NaAgH2O2 (P21212)

The starting structure is that of NaOH (Pbcm), with half of the Na replaced by Ag in one ordered arrangement.

PBEsol: plane-wave DFT (VASP), gave the structure
PBE0@PBE: hybrid DFT (GPAW), at the PBEsol geometry
mBJ: DFT with a model potential (VASP), at the PBEsol geometry

Computing times, on virtual CPUs of a shared server
Method | k-points | One run
PBEsol (VASP) | 4×4×8 | not given
mBJ (VASP) | 4×4×8 | not given
PBE0@PBE (GPAW) | 2×2×5 | 3.8 min on 2 CPUs
One run is the wall time to compute the 12-atom cell from scratch, at fixed geometry with those k-points, plus any analysis of its bands, orbitals and charges, which differs between methods.

data_NaAgH2O2
_symmetry_space_group_name_H-M 'P21212'
_symmetry_Int_Tables_number 18
_cell_length_a 6.394
_cell_length_b 6.78
_cell_length_c 2.948
_cell_angle_alpha 90
_cell_angle_beta 90
_cell_angle_gamma 90
loop_
_atom_site_label
_atom_site_fract_x
_atom_site_fract_y
_atom_site_fract_z
H1 0.2376 0.2648 0.5365
O1 0.2301 0.3261 0.2332
Na1 0.5 0 0.2125
Ag1 0 0 0.811

Na has 2 H at 2.32 and 2 O at 2.30 Å.

Band gap (eV): PBEsol gives 1.40, PBE0@PBE gives 3.26, mBJ gives 2.48
Formation energy (eV/atom): PBEsol gives −0.951
Volume per atom (Å³): PBEsol gives 10.65
Mean static permittivity: PBEsol gives 13.1
Bulk modulus (GPa): PBEsol gives 26
Mean electronic permittivity: PBEsol gives 4.09
Shear modulus (GPa): PBEsol gives 12
Debye temperature from elasticity (K): PBEsol gives 252
Highest TO phonon at Γ (cm⁻¹): PBEsol gives 3460

In PBEsol the gap is indirect; the valence edge is mainly Ag d and O p. The machine-learned potential MACE-MPA-0 has no result, as it relaxes the parent to another structure.

At 0 K, PBEsol finds no imaginary vibration at the zone centre.